Computed properties of Ru2NiCu3 (P-3m1)

Ru2NiCu3 was modelled from Pt2NiCu3 (P-3m1; itself made from Cu by substitution) by replacing Pt by Ru.

Method
VASP relaxed the cell in PBE, with PBE PAW potentials (Ni, Cu, Ru_pv), a 500 eV cutoff, Gaussian smearing of 0.1 eV. A copy was also relaxed with the machine-learned potential MACE-MPA-0.

Computing times, on virtual CPUs of a shared server
Method | k-points | One run
PBE (VASP) | 15×15×3 | 3.1 min on 4 CPUs
MACE-MPA-0 | n/a | under 1 s on 1 CPU
One run is the wall time to compute the 6-atom cell from scratch, at fixed geometry with those k-points, plus any analysis of its bands, orbitals and charges, which differs between methods.

The density of states is a broadened average over interpolated bands, and can be 20% or more from the value at the Fermi level itself. The spins were started parallel, and another order may lie lower.

Structure
Trigonal, P-3m1 (No. 164), with a = 2.622 Å, c = 12.714 Å
Ni 1b (0, 0, 1/2)
Cu 2d (1/3, 2/3, 0.1630), 1a (0, 0, 0)
Ru 2d (2/3, 1/3, 0.3363)

Properties
Property | Method and value
Formation energy (eV/atom) | PBE gives 0.162, MACE-MPA-0 gives 0.164
Spin moment per atom (μB) | PBE gives 0.12
Volume per atom (Å³) | PBE gives 12.61, MACE-MPA-0 gives 12.61
Bulk modulus (GPa) | MACE-MPA-0 gives 188
Density of states at E_F (states/eV per atom) | PBE gives 1.07

It has no band gap in PBE, and the states at the Fermi level are mainly Ru d and Ni d.

Stability
At 0 K, MACE-MPA-0 finds no imaginary vibration at the zone centre. In PBE it is unstable against its elements.